BaSrBi4O12 (P2/m)

This crystal was modelled from BaSrSb4O12 (P2/m; itself made from SrSb2O6 by substitution) by replacing Sb by Bi.

We optimised the atoms and lattice with plane-wave PBEsol in GPAW, keeping the symmetry. We then ran the hybrid PBE0@PBE (GPAW) on the result. For comparison we relaxed it with the machine-learned potential MACE-MPA-0+D3(BJ).

Computing times, on virtual CPUs of a shared server
Method | k-points | One run
PBEsol (GPAW) | 4×2×4 | 2.8 min on 8 CPUs
r2SCAN (VASP) | 4×2×4 | not given
PBE0@PBE (GPAW) | 2×1×2 | 1.9 min on 4 CPUs
MACE-MPA-0+D3(BJ) | n/a | under 1 s on 1 CPU
One run is the wall time to compute the 18-atom cell from scratch, at fixed geometry with those k-points, plus any analysis of its bands, orbitals and charges, which differs between methods.

Spin-orbit coupling is left out of the properties listed below, though the crystal holds Bi.

The crystal is monoclinic (P2/m). Its primitive cell in POSCAR format:
BaSrBi4O12
1.0
5.5862 0 0.0011
0 -9.6831 0
0.0049 0 -5.5515
O Sr Bi Ba
12 1 4 1
Direct
0.1879 0.1904 0.7099
0.6157 0 0.7142
0.6869 0.3149 0.7162
0.3843 0 0.2858
0.8121 0.1904 0.2901
0.3131 0.3149 0.2838
0.6869 0.6851 0.7162
0.1316 0.5 0.7131
0.1879 0.8096 0.7099
0.8684 0.5 0.2869
0.3131 0.6851 0.2838
0.8121 0.8096 0.2901
0.5 0.5 0
0 0.3354 0.5
0.5 0.1686 0.5
0.5 0.8314 0.5
0 0.6646 0.5
0 0 0

Band gap (eV): PBEsol gives 1.45, PBE0@PBE gives 3.49
Formation energy (eV/atom): PBEsol gives −1.438, MACE-MPA-0+D3(BJ) gives −1.589
Volume per atom (Å³): PBEsol gives 16.68, MACE-MPA-0+D3(BJ) gives 17.17
Bulk modulus (GPa): MACE-MPA-0+D3(BJ) gives 64
Harmonic-mean electron mass (m_e): PBEsol gives 0.405

In PBEsol the gap is indirect; the valence edge is mainly O p; the conduction edge is mainly O p and Bi s.

At 0 K, MACE-MPA-0+D3(BJ) finds no imaginary vibration in a supercell of 72 atoms.